Relaxed structures: Au3Ag8

Films of Au3Ag8 with (100) faces were cut to different thicknesses. Each has the bulk's composition, and bare surfaces. Indices refer to the conventional cell of the ordered crystal (C2/m). On the cubic axes of the simpler crystal in which Ag and Au aren't told apart, (100) is of the type {510}. The in-plane lattice was held at the bulk's, and all atoms relaxed.

Au3Ag8 (C2/m), relaxed in PBEsol:
{"group": "C2/m", "cell": {"a": 9.089, "b": 4.061, "c": 10.33, "beta": 105.34}, "sites": [["Ag", "4i", 0.0456, 0.5, 0.8185], ["Ag", "4i", 0.1363, 0.5, 0.4545], ["Ag", "4i", 0.1816, 0, 0.2726], ["Ag", "4i", 0.2275, 0.5, 0.0913], ["Au", "2a", 0, 0, 0], ["Au", "4i", 0.0914, 0, 0.6365]]}

The (100) surface of Au3Ag8 (C2/m), 4.4 Å film, relaxed in r2SCAN:
11
Lattice="10.4631 0 0 0 4.1146 0 0 0 16.9732" pbc="T T F"
Ag 1.795 0 6.736
Ag 3.682 2.057 7.081
Ag 5.652 0 7.324
Au 7.597 2.057 7.617
Ag 9.561 0 7.831
Au 1.222 2.057 8.487
Ag 3.346 0 9.143
Au 5.31 2.057 9.357
Ag 7.255 0 9.65
Ag 9.225 2.057 9.892
Ag 0.648 0 10.237

The (100) surface of Au3Ag8 (C2/m), 4.4 Å film, relaxed in PBEsol:
11
Lattice="10.3298 0 0 0 4.061 0 0 0 16.9732" pbc="T T F"
Ag 1.755 0 6.729
Ag 3.633 2.031 7.077
Ag 5.578 0 7.338
Au 7.507 2.031 7.636
Ag 9.458 0 7.863
Au 1.206 2.031 8.487
Ag 3.284 0 9.11
Au 5.236 2.031 9.337
Ag 7.164 0 9.635
Ag 9.109 2.031 9.896
Ag 0.658 0 10.244

The (100) surface of Au3Ag8 (C2/m), 8.7 Å film, relaxed in r2SCAN:
22
Lattice="10.4631 0 0 0 4.1146 0 0 0 21.3351" pbc="T T F"
Ag 1.743 0 6.579
Ag 3.673 2.057 6.933
Ag 5.68 0 7.289
Au 7.647 2.057 7.725
Ag 9.64 0 7.923
Au 1.165 2.057 8.386
Ag 3.26 0 8.899
Au 5.248 2.057 9.301
Ag 7.285 0 9.667
Ag 9.309 2.057 10.03
Ag 0.839 0 10.429
Ag 2.826 2.057 10.906
Ag 4.819 0 11.306
Ag 6.844 2.057 11.668
Au 8.88 0 12.034
Ag 0.406 2.057 12.436
Au 2.501 0 12.949
Ag 4.488 2.057 13.412
Au 6.481 0 13.61
Ag 8.448 2.057 14.046
Ag 10.456 0 14.402
Ag 1.923 2.057 14.756

The (100) surface of Au3Ag8 (C2/m), 8.7 Å film, relaxed in PBEsol:
22
Lattice="10.3298 0 0 0 4.061 0 0 0 21.3351" pbc="T T F"
Ag 1.713 0 6.61
Ag 3.628 2.031 6.962
Ag 5.611 0 7.322
Au 7.556 2.031 7.752
Ag 9.525 0 7.971
Au 1.156 2.031 8.412
Ag 3.215 0 8.91
Au 5.183 2.031 9.307
Ag 7.191 0 9.677
Ag 9.188 2.031 10.042
Ag 0.827 0 10.438
Ag 2.791 2.031 10.897
Ag 4.761 0 11.293
Ag 6.758 2.031 11.658
Au 8.766 0 12.028
Ag 0.404 2.031 12.425
Au 2.463 0 12.923
Ag 4.424 2.031 13.364
Au 6.392 0 13.583
Ag 8.337 2.031 14.013
Ag 10.32 0 14.373
Ag 1.906 2.031 14.725

The (100) surface of Au3Ag8 (C2/m), 13.1 Å film, relaxed in r2SCAN:
33
Lattice="10.4631 0 0 0 4.1146 0 0 0 25.697" pbc="T T F"
Ag 1.762 0 6.532
Ag 3.696 2.057 6.883
Ag 5.703 0 7.249
Au 7.653 2.057 7.688
Ag 9.643 0 7.904
Au 1.165 2.057 8.341
Ag 3.273 0 8.848
Au 5.266 2.057 9.266
Ag 7.296 0 9.653
Ag 9.316 2.057 10.002
Ag 0.833 0 10.385
Ag 2.839 2.057 10.838
Ag 4.857 0 11.253
Ag 6.876 2.057 11.658
Au 8.9 0 12.026
Ag 0.441 2.057 12.424
Au 2.444 0 12.848
Ag 4.447 2.057 13.273
Au 6.45 0 13.671
Ag 8.475 2.057 14.039
Ag 0.03 0 14.444
Ag 2.048 2.057 14.859
Ag 4.054 0 15.312
Ag 6.034 2.057 15.695
Ag 8.055 0 16.044
Au 10.084 2.057 16.431
Ag 1.614 0 16.849
Au 3.723 2.057 17.356
Ag 5.707 0 17.793
Au 7.697 2.057 18.009
Ag 9.647 0 18.447
Ag 1.191 2.057 18.814
Ag 3.125 0 19.165

The (100) surface of Au3Ag8 (C2/m), 13.1 Å film, relaxed in PBEsol:
33
Lattice="10.3298 0 0 0 4.061 0 0 0 25.697" pbc="T T F"
Ag 1.732 0 6.586
Ag 3.654 2.031 6.939
Ag 5.638 0 7.31
Au 7.568 2.031 7.742
Ag 9.535 0 7.971
Au 1.166 2.031 8.394
Ag 3.23 0 8.884
Au 5.207 2.031 9.294
Ag 7.207 0 9.688
Ag 9.201 2.031 10.037
Ag 0.828 0 10.419
Ag 2.807 2.031 10.854
Ag 4.797 0 11.264
Ag 6.791 2.031 11.669
Au 8.787 0 12.039
Ag 0.437 2.031 12.434
Au 2.412 0 12.848
Ag 4.388 2.031 13.263
Au 6.368 0 13.658
Ag 8.364 2.031 14.028
Ag 0.028 0 14.433
Ag 2.018 2.031 14.843
Ag 3.997 0 15.278
Ag 5.953 2.031 15.66
Ag 7.947 0 16.009
Au 9.948 2.031 16.403
Ag 1.595 0 16.813
Au 3.659 2.031 17.303
Ag 5.62 0 17.726
Au 7.586 2.031 17.955
Ag 9.517 0 18.387
Ag 1.171 2.031 18.758
Ag 3.093 0 19.111
